Li2FeOF3 (P41)

The starting structure is Materials Project mp-850401.

VASP relaxed the atoms and the lattice in PBE+U, with PBE PAW potentials (Li_sv, O, F, Fe_pv), a 520 eV cutoff, Gaussian smearing of 0.05 eV, U = 5.3 eV on Fe d and 4×4×3 k-points along the computed cell's own vectors. r2SCAN was run once at that geometry, with no U, from the same starting spins. The spins are collinear and spin–orbit coupling is left out, so no moment has an orbital part. An atom's moment is the part within a sphere round it, so the atoms' moments needn't add up to the cell's. In a test, such moments on V to Ni lay typically 0.2 to 0.4 μB from measured ordered moments. In a test, a search of spin orders like the one below ended with antiparallel spins for three in four known antiferromagnets, and with parallel ones for seven in eight ferromagnets.

Computing times, on virtual CPUs of a shared Intel Xeon server
Method | k-points | Work | Runs | Total CPU time
PBE+U (VASP) | 4×4×3 | 1 cell of 28 atoms, relaxed | 6 | 3.3 h
r2SCAN (VASP) | 4×4×3 | 1 cell of 28 atoms, fixed geometry | 1 | 1.8 h
A total includes any relaxation, mostly from another method's geometry, and further runs for band edges, spin states, other properties or references, whose cells and meshes can differ.

The PBE+U formation energy is against the pure elements, each relaxed by the same method but with no U on Fe. It includes the fitted corrections of Wang et al. (2021) that the Materials Project uses: −0.687 eV for each O, −0.462 eV for each F and −2.256 eV for each Fe. In a test on known compounds, such values lay typically 0.05 eV per atom from measured enthalpies, and over 0.18 in one case of ten. It doesn't show whether the crystal is stable against other compounds.

The crystal is tetragonal (P41). Its 28-atom cell in extended XYZ format, in Å:
28
Lattice="5.9378 0 0 0 5.9378 0 0 0 8.5391" pbc="T T T"
Li 4.534 1.521 5.355
Li 4.417 4.534 7.49
Li 1.521 1.404 3.22
Li 1.404 4.417 1.086
Li 4.404 2.96 2.182
Li 2.96 1.533 0.048
Li 2.978 4.404 4.317
Li 1.533 2.978 6.452
O 5.782 4.503 2.258
O 4.503 0.156 0.123
O 1.435 5.782 4.393
O 0.156 1.435 6.527
F 5.858 1.476 2.037
F 4.461 5.858 4.171
F 1.476 0.08 8.441
F 0.08 4.461 6.306
F 4.465 2.924 0.048
F 3.013 4.465 2.183
F 2.924 1.473 6.453
F 1.473 3.013 4.318
F 4.516 3.121 4.288
F 3.121 1.421 2.153
F 2.817 4.516 6.423
F 1.421 2.817 0.019
Fe 4.454 5.826 1.977
Fe 1.484 0.112 6.246
Fe 5.826 1.484 8.381
Fe 0.112 4.454 4.112

Spin moments in μB, in the same order of atoms:
PBE+U: 0.00 0.00 0.00 0.00 0.00 0.00 0.00 0.00 −0.02 0.02 0.02 −0.02 0.01 −0.01 −0.01 0.01 −0.07 0.07 0.07 −0.07 −0.05 0.05 0.05 −0.05 4.28 4.28 −4.28 −4.28
r2SCAN: 0.00 0.00 0.00 0.00 0.00 0.00 0.00 0.00 −0.02 0.02 0.02 −0.02 0.02 −0.02 −0.02 0.02 −0.08 0.08 0.08 −0.08 −0.06 0.06 0.06 −0.06 4.08 4.08 −4.08 −4.08

Net spin moment of the 28-atom cell: PBE+U gives 0.00 μB, r2SCAN gives 0.00 μB
Formation energy: PBE+U gives −2.704 eV/atom
Volume: PBE+U gives 10.75 Å³ per atom

In PBE+U the state given has antiparallel spins that cancel, and a gap at the computed k-points. Its spins started with sizes of 5 μB on Fe. The crystal was first relaxed from a start with parallel spins, and two other patterns of signs were then tried at that geometry. The lower lay 80 meV per atom of Fe below the first state, so it was relaxed in its turn and is the one given. The first had parallel spins, with a net moment of 20.00 μB for this cell. An order that wasn't tried may lie lower. The relaxation kept the symmetry of the atoms and their starting spins. Any distortions of under 0.02 Å were then averaged out.